Relaxed structures: ScSr2VO6

Hydrostatic pressure was applied to ScSr2VO6. The atoms and the lattice relaxed at each pressure.

ScSr2VO6 (P4/mmm), unstable to distortion according to a learned potential, relaxed in PBE (VASP):
{"group": "P4/mmm", "cell": {"a": 4.014, "c": 7.915}, "sites": [["O", "2e", 0, 0.5, 0.5], ["O", "2f", 0, 0.5, 0], ["O", "2g", 0, 0, 0.2272], ["Sc", "1b", 0, 0, 0.5], ["Sr", "2h", 0.5, 0.5, 0.2575], ["V", "1a", 0, 0, 0]]}

ScSr2VO6 (P4/mmm), at 2 GPa, relaxed in PBE (VASP):
{"group": "P4/mmm", "cell": {"a": 3.996, "c": 7.88}, "sites": [["O", "2e", 0, 0.5, 0.5], ["O", "2f", 0, 0.5, 0], ["O", "2g", 0, 0, 0.2278], ["Sc", "1b", 0, 0, 0.5], ["Sr", "2h", 0.5, 0.5, 0.2576], ["V", "1a", 0, 0, 0]]}

ScSr2VO6 (P4/mmm), at 4 GPa, relaxed in PBE (VASP):
{"group": "P4/mmm", "cell": {"a": 3.979, "c": 7.847}, "sites": [["O", "2e", 0, 0.5, 0.5], ["O", "2f", 0, 0.5, 0], ["O", "2g", 0, 0, 0.2283], ["Sc", "1b", 0, 0, 0.5], ["Sr", "2h", 0.5, 0.5, 0.2578], ["V", "1a", 0, 0, 0]]}

ScSr2VO6 (P4/mmm), at 6 GPa, relaxed in PBE (VASP):
{"group": "P4/mmm", "cell": {"a": 3.962, "c": 7.816}, "sites": [["O", "2e", 0, 0.5, 0.5], ["O", "2f", 0, 0.5, 0], ["O", "2g", 0, 0, 0.2287], ["Sc", "1b", 0, 0, 0.5], ["Sr", "2h", 0.5, 0.5, 0.2578], ["V", "1a", 0, 0, 0]]}
